Relaxed structures from a DFT study of Pd on C's site in C (Fd-3m)

They can include metastable forms and reference structures, such as a clean host or a free molecule. Learned potentials proposed many of the starting structures, and made any amorphous part.

A periodic cell (C127Pd, charge -4), relaxed in DD-RSH-CAM:
128
Lattice="7.1195 -7.1195 0 7.1195 0 7.1195 0 -7.1195 7.1195" pbc="T T T"
C 4.87 -3.98 1.32
C 3.139 -2.249 1.318
C 6.472 -5.597 1.524
C 1.541 -0.66 1.548
C 7.594 -8.476 2.244
C 5.76 -6.642 2.243
C 3.996 -4.894 2.224
C 2.223 -3.12 2.224
C 6.68 -7.56 3.103
C 4.869 -5.798 3.137
C 8.455 -5.785 3.11
C 3.109 -4.009 3.109
C 6.688 -3.982 3.134
C 1.322 -2.251 3.138
C 4.898 -2.221 3.109
C 3.139 -0.43 3.136
C 7.578 -10.234 4.002
C 9.343 -8.456 4.007
C 5.79 -8.45 4
C 4.003 -6.669 3.999
C 7.564 -6.673 3.997
C 2.223 -4.894 3.997
C 5.78 -4.894 4.007
C 4.002 -3.115 4.003
C 6.678 -9.346 4.891
C 4.896 -7.566 4.89
C 8.453 -7.563 4.893
C 3.139 -5.8 4.868
C 6.676 -5.786 4.892
C 10.239 -5.786 4.892
C 1.322 -3.979 4.867
C 4.898 -4.009 4.896
C 8.46 -4.003 4.89
C 3.109 -2.221 4.896
C 6.688 -2.248 4.871
C 4.869 -0.432 4.868
C 7.595 -11.993 5.76
C 5.791 -10.237 5.787
C 9.342 -10.23 5.781
C 7.564 -8.454 5.783
C 11.115 -8.455 5.781
C 4.004 -8.448 5.789
C 5.783 -6.674 5.782
C 9.343 -6.675 5.782
C 2.245 -6.642 5.757
C 4.006 -4.894 5.781
C 7.565 -4.895 5.781
C 5.78 -3.12 5.781
C 1.541 -5.571 6.456
C 6.473 -0.633 6.482
C 6.68 -11.134 6.677
C 4.896 -9.347 6.671
C 8.453 -9.343 6.674
C 3.11 -7.564 6.673
C 6.674 -7.565 6.672
C 10.233 -7.563 6.673
C 4.894 -5.786 6.673
C 8.456 -5.783 6.67
C 12.019 -5.788 6.675
C 3.139 -3.981 6.687
C 6.676 -4.005 6.673
C 10.239 -4.005 6.672
C 4.87 -2.25 6.685
C 8.456 -2.223 6.672
C 9.366 -11.989 7.529
C 12.878 -8.476 7.529
Pd 7.61 -13.793 7.563
C 5.759 -11.993 7.596
C 4.003 -10.238 7.567
C 7.564 -10.239 7.564
C 11.122 -10.231 7.558
C 2.247 -8.481 7.595
C 5.783 -8.455 7.563
C 9.343 -8.455 7.562
C 3.997 -6.675 7.562
C 7.563 -6.675 7.562
C 11.126 -6.675 7.562
C 5.783 -4.894 7.561
C 9.342 -4.895 7.562
C 7.564 -3.11 7.561
C 12.019 -7.562 8.449
C 8.453 -4.006 8.45
C 6.68 -2.216 8.447
C 8.456 -11.127 8.453
C 6.676 -9.345 8.451
C 10.239 -9.344 8.452
C 4.895 -7.564 8.451
C 8.456 -7.567 8.454
C 3.11 -5.785 8.451
C 6.674 -5.784 8.453
C 10.233 -5.786 8.451
C 4.895 -4.003 8.454
C 11.123 -12.021 9.336
C 5.78 -10.23 9.343
C 9.338 -10.236 9.336
C 12.91 -10.232 9.337
C 4.006 -8.455 9.343
C 7.565 -8.455 9.343
C 11.127 -8.448 9.336
C 5.783 -6.676 9.343
C 9.343 -6.675 9.342
C 7.564 -4.896 9.341
C 9.365 -13.827 9.367
C 7.529 -11.992 9.365
C 10.236 -11.125 10.231
C 8.459 -9.346 10.234
C 12.019 -9.343 10.23
C 6.676 -7.564 10.232
C 10.238 -7.564 10.232
C 4.895 -5.784 10.234
C 8.453 -5.787 10.231
C 6.678 -4.004 10.233
C 11.122 -13.8 11.125
C 9.338 -12.021 11.12
C 12.91 -12.02 11.124
C 7.57 -10.235 11.122
C 11.126 -10.234 11.122
C 5.78 -8.456 11.118
C 9.338 -8.448 11.124
C 7.564 -6.676 11.127
C 12.019 -11.126 12.014
C 10.236 -9.344 12.013
C 8.455 -7.565 12.014
C 6.68 -5.79 12.021
C 12.879 -13.827 12.881
C 11.127 -12.021 12.908
C 9.339 -10.233 12.908
C 7.528 -8.477 12.879

A periodic cell (C127Pd, charge -3, net moment 1 μB), relaxed in DD-RSH-CAM:
128
Lattice="7.1195 -7.1195 0 7.1195 0 7.1195 0 -7.1195 7.1195" pbc="T T T"
C 4.871 -3.984 1.319
C 3.143 -2.253 1.32
C 6.48 -5.634 1.489
C 1.551 -0.666 1.558
C 7.596 -8.481 2.25
C 5.751 -6.651 2.245
C 3.996 -4.893 2.225
C 2.224 -3.12 2.225
C 6.68 -7.563 3.106
C 4.87 -5.799 3.135
C 8.454 -5.791 3.108
C 3.109 -4.008 3.109
C 6.681 -3.989 3.129
C 1.32 -2.253 3.14
C 4.897 -2.222 3.11
C 3.144 -0.432 3.142
C 7.575 -10.234 4.003
C 5.79 -8.452 4
C 9.343 -8.457 4.008
C 4.007 -6.671 3.997
C 7.563 -6.676 3.999
C 2.224 -4.892 3.997
C 5.778 -4.895 4.006
C 4.001 -3.115 4.002
C 6.678 -9.345 4.892
C 4.897 -7.568 4.891
C 8.454 -7.564 4.894
C 3.144 -5.797 4.863
C 6.675 -5.785 4.891
C 10.234 -5.786 4.891
C 1.321 -3.977 4.864
C 4.896 -4.008 4.895
C 8.454 -4.003 4.891
C 3.109 -2.221 4.895
C 6.681 -2.241 4.877
C 4.87 -0.432 4.87
C 7.597 -11.988 5.755
C 5.79 -10.238 5.785
C 9.343 -10.229 5.779
C 4.004 -8.45 5.787
C 7.564 -8.454 5.783
C 11.115 -8.457 5.78
C 5.783 -6.674 5.781
C 9.34 -6.675 5.783
C 2.259 -6.641 5.75
C 4.01 -4.894 5.78
C 7.561 -4.894 5.782
C 5.778 -3.119 5.782
C 1.551 -5.564 6.446
C 6.48 -0.596 6.516
C 6.68 -11.132 6.674
C 4.898 -9.347 6.67
C 8.454 -9.344 6.673
C 3.117 -7.564 6.674
C 6.673 -7.566 6.671
C 10.231 -7.565 6.672
C 4.897 -5.786 6.673
C 8.453 -5.783 6.671
C 12.009 -5.786 6.673
C 3.143 -3.977 6.684
C 6.675 -4.003 6.673
C 10.233 -4.003 6.673
C 4.871 -2.246 6.686
C 8.454 -2.22 6.678
C 9.378 -11.984 7.527
C 12.871 -8.475 7.537
Pd 7.641 -13.795 7.563
C 5.752 -11.995 7.587
C 4.007 -10.24 7.565
C 7.564 -10.239 7.562
C 11.126 -10.229 7.559
C 2.257 -8.485 7.597
C 5.784 -8.456 7.564
C 9.34 -8.455 7.562
C 4.002 -6.674 7.562
C 7.561 -6.675 7.562
C 11.118 -6.675 7.562
C 5.783 -4.894 7.561
C 9.34 -4.895 7.562
C 7.563 -3.11 7.563
C 8.454 -11.131 8.446
C 6.675 -9.347 8.451
C 10.234 -9.346 8.451
C 4.897 -7.564 8.451
C 8.454 -7.566 8.453
C 12.009 -7.563 8.451
C 3.117 -5.785 8.452
C 6.673 -5.784 8.453
C 10.231 -5.785 8.453
C 4.898 -4.003 8.454
C 8.454 -4.006 8.452
C 6.68 -2.218 8.45
C 11.125 -12.019 9.337
C 5.778 -10.231 9.342
C 9.336 -10.238 9.337
C 12.909 -10.232 9.34
C 4.009 -8.456 9.344
C 7.561 -8.456 9.342
C 11.119 -8.452 9.339
C 5.784 -6.676 9.343
C 9.34 -6.675 9.342
C 7.564 -4.896 9.341
C 9.377 -13.828 9.374
C 7.534 -12.001 9.357
C 10.233 -11.126 10.23
C 8.455 -9.346 10.233
C 12.015 -9.343 10.231
C 6.675 -7.564 10.233
C 10.234 -7.564 10.234
C 4.898 -5.783 10.234
C 8.454 -5.786 10.231
C 6.678 -4.004 10.232
C 11.127 -13.798 11.128
C 9.337 -12.019 11.119
C 12.909 -12.017 11.124
C 7.559 -10.234 11.122
C 11.122 -10.235 11.122
C 5.778 -8.454 11.118
C 9.336 -8.45 11.126
C 7.563 -6.674 11.126
C 12.016 -11.126 12.014
C 10.233 -9.343 12.013
C 8.454 -7.558 12.017
C 6.68 -5.786 12.018
C 12.871 -13.818 12.879
C 11.119 -12.017 12.905
C 9.337 -10.23 12.906
C 7.534 -8.468 12.887

A periodic cell (C127Pd, net moment 2 μB), relaxed in DD-RSH-CAM:
128
Lattice="7.1195 -7.1195 0 7.1195 0 7.1195 0 -7.1195 7.1195" pbc="T T T"
C 4.869 -3.982 1.329
C 3.146 -2.255 1.332
C 6.479 -5.643 1.477
C 1.533 -0.657 1.536
C 3.993 -4.893 2.225
C 2.227 -3.126 2.226
C 7.587 -8.497 2.264
C 5.739 -6.663 2.255
C 6.678 -7.565 3.118
C 4.869 -5.789 3.136
C 8.452 -5.795 3.116
C 3.114 -4.007 3.111
C 6.669 -3.989 3.13
C 1.332 -2.255 3.142
C 4.899 -2.224 3.113
C 3.146 -0.446 3.142
C 7.568 -10.235 4.002
C 5.784 -8.455 4.003
C 9.346 -8.459 4.013
C 4.005 -6.674 3.999
C 7.562 -6.678 4.005
C 2.227 -4.891 3.991
C 5.779 -4.896 4.01
C 4.005 -3.115 4.003
C 6.676 -9.345 4.892
C 4.897 -7.566 4.892
C 8.454 -7.566 4.896
C 3.147 -5.786 4.862
C 6.675 -5.786 4.895
C 10.231 -5.785 4.892
C 1.331 -3.976 4.862
C 4.899 -4.005 4.893
C 8.453 -4.006 4.893
C 3.115 -2.223 4.894
C 6.671 -2.239 4.878
C 4.874 -0.441 4.873
C 7.586 -11.974 5.738
C 2.268 -6.653 5.739
C 5.784 -10.235 5.782
C 9.346 -10.225 5.778
C 4.006 -8.454 5.783
C 7.562 -8.455 5.783
C 11.116 -8.455 5.781
C 5.785 -6.676 5.782
C 9.34 -6.675 5.783
C 4.016 -4.892 5.777
C 7.562 -4.896 5.783
C 5.781 -3.12 5.783
C 1.532 -5.587 6.458
C 6.508 -0.572 6.543
C 6.678 -11.121 6.672
C 4.897 -9.346 6.672
C 8.454 -9.342 6.671
C 3.126 -7.563 6.673
C 6.675 -7.565 6.672
C 10.229 -7.565 6.672
C 4.901 -5.785 6.672
C 8.453 -5.785 6.672
C 11.998 -5.784 6.673
C 3.145 -3.977 6.671
C 6.676 -4.007 6.673
C 10.231 -4.005 6.672
C 4.874 -2.244 6.675
C 8.454 -2.229 6.681
C 9.384 -11.978 7.538
Pd 7.626 -13.778 7.578
C 5.74 -11.984 7.574
C 4.005 -10.238 7.563
C 7.561 -10.232 7.559
C 11.126 -10.23 7.561
C 2.268 -8.496 7.584
C 5.785 -8.455 7.561
C 9.339 -8.454 7.562
C 12.868 -8.479 7.554
C 4.01 -6.676 7.561
C 7.562 -6.675 7.562
C 11.113 -6.675 7.562
C 5.785 -4.895 7.563
C 9.34 -4.896 7.561
C 7.563 -3.118 7.564
C 8.451 -11.123 8.442
C 3.125 -5.789 8.448
C 6.675 -9.343 8.451
C 10.231 -9.346 8.451
C 4.901 -7.566 8.452
C 8.453 -7.565 8.452
C 11.998 -7.564 8.453
C 6.676 -5.785 8.452
C 10.228 -5.785 8.452
C 4.897 -4.005 8.452
C 8.454 -4.009 8.453
C 6.68 -2.23 8.454
C 11.125 -12.016 9.34
C 5.779 -10.228 9.342
C 9.338 -10.237 9.339
C 12.903 -10.235 9.342
C 4.016 -8.459 9.346
C 7.562 -8.454 9.341
C 11.115 -8.456 9.342
C 5.785 -6.674 9.341
C 9.34 -6.675 9.341
C 7.562 -4.896 9.341
C 9.385 -13.819 9.381
C 7.546 -11.999 9.358
C 10.232 -11.127 10.229
C 8.453 -9.345 10.23
C 12.013 -9.344 10.231
C 6.675 -7.564 10.23
C 10.231 -7.565 10.232
C 4.897 -5.785 10.232
C 8.455 -5.784 10.228
C 6.676 -4.005 10.232
C 11.126 -13.795 11.126
C 9.339 -12.017 11.12
C 12.903 -12.014 11.12
C 7.562 -10.234 11.123
C 11.12 -10.235 11.121
C 5.781 -8.454 11.117
C 9.339 -8.454 11.122
C 7.563 -6.673 11.118
C 12.014 -11.125 12.012
C 10.233 -9.343 12.013
C 8.455 -7.556 12.007
C 6.679 -5.784 12.005
C 12.868 -13.802 12.875
C 11.115 -12.014 12.9
C 9.339 -10.234 12.902
C 7.552 -8.467 12.888

A periodic cell (C127Pd, charge -1, net moment 1 μB), relaxed in DD-RSH-CAM:
128
Lattice="7.1195 -7.1195 0 7.1195 0 7.1195 0 -7.1195 7.1195" pbc="T T T"
C 4.887 -3.991 1.327
C 3.137 -2.258 1.336
C 6.562 -5.648 1.471
C 1.461 -0.704 1.594
C 5.777 -6.659 2.244
C 4.006 -4.897 2.221
C 2.224 -3.133 2.232
C 7.571 -8.534 2.302
C 6.675 -7.574 3.13
C 4.887 -5.792 3.126
C 8.451 -5.79 3.13
C 3.12 -4.01 3.107
C 6.683 -3.983 3.135
C 4.898 -2.224 3.112
C 3.138 -0.448 3.146
C 1.323 -2.272 3.16
C 7.564 -10.234 4.002
C 5.775 -8.453 4.012
C 9.343 -8.464 4.021
C 4.007 -6.668 3.995
C 7.559 -6.679 4.013
C 2.224 -4.886 3.984
C 5.784 -4.893 4.009
C 4.005 -3.115 4.002
C 1.324 -3.957 4.844
C 6.671 -9.342 4.895
C 4.885 -7.563 4.898
C 8.454 -7.566 4.902
C 3.138 -5.782 4.858
C 6.672 -5.787 4.899
C 10.239 -5.787 4.898
C 4.899 -4.006 4.893
C 8.455 -4.008 4.896
C 3.12 -2.22 4.898
C 6.683 -2.248 4.87
C 4.887 -0.439 4.878
C 7.571 -11.935 5.702
C 2.233 -6.632 5.726
C 5.776 -10.226 5.784
C 9.343 -10.216 5.773
C 7.559 -8.451 5.786
C 11.126 -8.453 5.784
C 3.985 -8.448 5.789
C 5.776 -6.674 5.786
C 9.345 -6.676 5.787
C 4.007 -4.889 5.776
C 7.562 -4.898 5.786
C 5.785 -3.121 5.78
C 1.461 -5.526 6.41
C 6.563 -0.582 6.534
C 6.675 -11.108 6.663
C 4.885 -9.339 6.674
C 8.454 -9.336 6.671
C 3.09 -7.553 6.684
C 6.669 -7.563 6.674
C 10.239 -7.563 6.674
C 4.887 -5.785 6.672
C 8.455 -5.787 6.674
C 12.028 -5.79 6.677
C 3.137 -3.972 6.669
C 6.672 -4.011 6.675
C 10.239 -4.011 6.675
C 4.887 -2.239 6.679
C 8.45 -2.242 6.678
C 9.352 -11.96 7.519
C 12.897 -8.475 7.546
Pd 7.783 -13.795 7.563
C 5.778 -11.994 7.578
C 4.007 -10.242 7.568
C 7.559 -10.224 7.558
C 11.127 -10.227 7.556
C 2.232 -8.509 7.605
C 5.776 -8.451 7.563
C 9.344 -8.45 7.561
C 3.987 -6.675 7.562
C 7.56 -6.675 7.562
C 11.132 -6.675 7.562
C 5.776 -4.899 7.562
C 9.344 -4.899 7.563
C 7.559 -3.126 7.566
C 8.45 -11.108 8.447
C 6.672 -9.338 8.45
C 10.239 -9.339 8.45
C 12.028 -7.559 8.447
C 3.09 -5.797 8.44
C 10.239 -5.787 8.45
C 4.887 -7.565 8.452
C 8.455 -7.563 8.45
C 6.669 -5.787 8.45
C 4.885 -4.01 8.45
C 8.454 -4.014 8.453
C 6.675 -2.242 8.461
C 11.104 -12.021 9.335
C 5.784 -10.228 9.344
C 9.341 -10.228 9.337
C 12.895 -10.243 9.34
C 4.007 -8.46 9.348
C 7.562 -8.451 9.339
C 11.13 -8.45 9.337
C 5.776 -6.675 9.338
C 9.344 -6.674 9.338
C 7.559 -4.898 9.339
C 9.352 -13.837 9.398
C 7.55 -11.983 9.375
C 10.227 -11.126 10.231
C 8.455 -9.341 10.229
C 12.012 -9.345 10.233
C 6.672 -7.562 10.226
C 10.239 -7.563 10.226
C 4.885 -5.786 10.227
C 8.454 -5.784 10.223
C 6.67 -4.007 10.229
C 11.127 -13.8 11.129
C 9.341 -12.019 11.129
C 12.895 -12.016 11.113
C 7.565 -10.235 11.122
C 11.117 -10.235 11.122
C 5.784 -8.457 11.115
C 9.341 -8.45 11.115
C 7.559 -6.671 11.111
C 12.012 -11.124 12.011
C 10.227 -9.343 12.013
C 8.451 -7.559 11.995
C 6.675 -5.776 11.994
C 12.897 -13.811 12.88
C 11.13 -12.019 12.907
C 9.341 -10.241 12.906
C 7.55 -8.487 12.869

A periodic cell (C127Pd, charge +1, atomic moments summing to 0.8 μB), relaxed in r2SCAN:
128
Lattice="7.1195 -7.1195 0 7.1195 0 7.1195 0 -7.1195 7.1195" pbc="T T T"
C 4.87 -3.975 1.343
C 3.132 -2.24 1.339
C 1.484 -0.574 1.478
C 6.505 -5.565 1.571
C 3.993 -4.89 2.232
C 2.224 -3.12 2.228
C 7.579 -8.482 2.259
C 5.752 -6.656 2.276
C 6.681 -7.56 3.134
C 4.867 -5.78 3.149
C 8.458 -5.781 3.135
C 3.113 -4.003 3.116
C 1.337 -2.244 3.137
C 4.893 -2.222 3.111
C 3.133 -0.446 3.133
C 6.676 -3.969 3.153
C 7.564 -10.234 4.005
C 5.785 -8.456 4.01
C 9.344 -8.456 4.012
C 4 -6.674 4.011
C 7.567 -6.671 4.017
C 2.225 -4.893 3.997
C 5.779 -4.889 4.021
C 4.003 -3.115 4.005
C 6.679 -9.343 4.899
C 4.898 -7.564 4.898
C 8.458 -7.564 4.902
C 3.133 -5.784 4.876
C 6.676 -5.783 4.903
C 10.24 -5.785 4.899
C 1.337 -3.985 4.873
C 4.893 -4.008 4.898
C 8.461 -4.005 4.898
C 6.676 -2.26 4.857
C 3.113 -2.226 4.894
C 4.867 -0.449 4.86
C 7.579 -11.986 5.75
C 5.786 -10.234 5.786
C 9.343 -10.229 5.782
C 4.007 -8.456 5.784
C 7.565 -8.452 5.788
C 11.113 -8.459 5.777
C 2.251 -6.669 5.756
C 5.785 -6.675 5.788
C 9.346 -6.673 5.787
C 4.008 -4.895 5.783
C 7.567 -4.895 5.787
C 5.78 -3.129 5.778
C 6.505 -0.665 6.438
C 1.483 -5.655 6.531
C 6.684 -11.113 6.68
C 4.899 -9.343 6.676
C 8.458 -9.34 6.675
C 3.126 -7.562 6.674
C 6.677 -7.563 6.677
C 10.235 -7.566 6.673
C 4.899 -5.785 6.675
C 8.457 -5.785 6.676
C 12.015 -5.793 6.681
C 3.132 -3.989 6.67
C 6.676 -4.01 6.673
C 10.239 -4.006 6.676
C 4.87 -2.254 6.667
C 8.455 -2.236 6.672
C 12.877 -8.494 7.544
Pd 7.437 -13.794 7.564
C 5.758 -11.974 7.585
C 9.366 -11.995 7.558
C 4.001 -10.229 7.565
C 7.567 -10.226 7.568
C 11.12 -10.239 7.564
C 2.247 -8.473 7.571
C 5.785 -8.452 7.565
C 9.346 -8.452 7.565
C 4.008 -6.674 7.564
C 7.566 -6.674 7.564
C 11.121 -6.674 7.564
C 5.786 -4.896 7.564
C 9.346 -4.896 7.564
C 7.567 -3.123 7.561
C 12.015 -7.555 8.448
C 6.684 -2.235 8.448
C 8.455 -11.112 8.457
C 6.676 -9.339 8.456
C 10.239 -9.342 8.453
C 4.899 -7.563 8.454
C 8.458 -7.564 8.453
C 3.126 -5.786 8.455
C 6.677 -5.786 8.452
C 10.235 -5.783 8.456
C 4.899 -4.006 8.453
C 8.458 -4.009 8.454
C 11.127 -12.012 9.345
C 9.349 -10.231 9.342
C 12.905 -10.234 9.343
C 4.009 -8.454 9.346
C 7.567 -8.454 9.342
C 11.13 -8.453 9.341
C 5.785 -6.674 9.341
C 9.346 -6.676 9.341
C 7.564 -4.896 9.341
C 9.37 -13.8 9.373
C 7.558 -11.96 9.405
C 5.78 -10.22 9.351
C 10.238 -11.124 10.235
C 8.461 -9.344 10.231
C 12.019 -9.342 10.234
C 6.676 -7.566 10.226
C 10.241 -7.564 10.23
C 4.897 -5.785 10.23
C 8.458 -5.785 10.227
C 6.679 -4.005 10.23
C 11.119 -13.794 11.118
C 9.349 -12.013 11.133
C 12.904 -12.012 11.118
C 7.57 -10.234 11.124
C 11.127 -10.234 11.124
C 5.779 -8.46 11.107
C 9.349 -8.455 11.116
C 7.567 -6.677 11.111
C 12.019 -11.126 12.015
C 10.238 -9.344 12.013
C 8.458 -7.567 11.994
C 6.68 -5.789 11.994
C 7.558 -8.508 12.843
C 12.872 -13.812 12.852
C 11.129 -12.015 12.907
C 9.349 -10.237 12.905
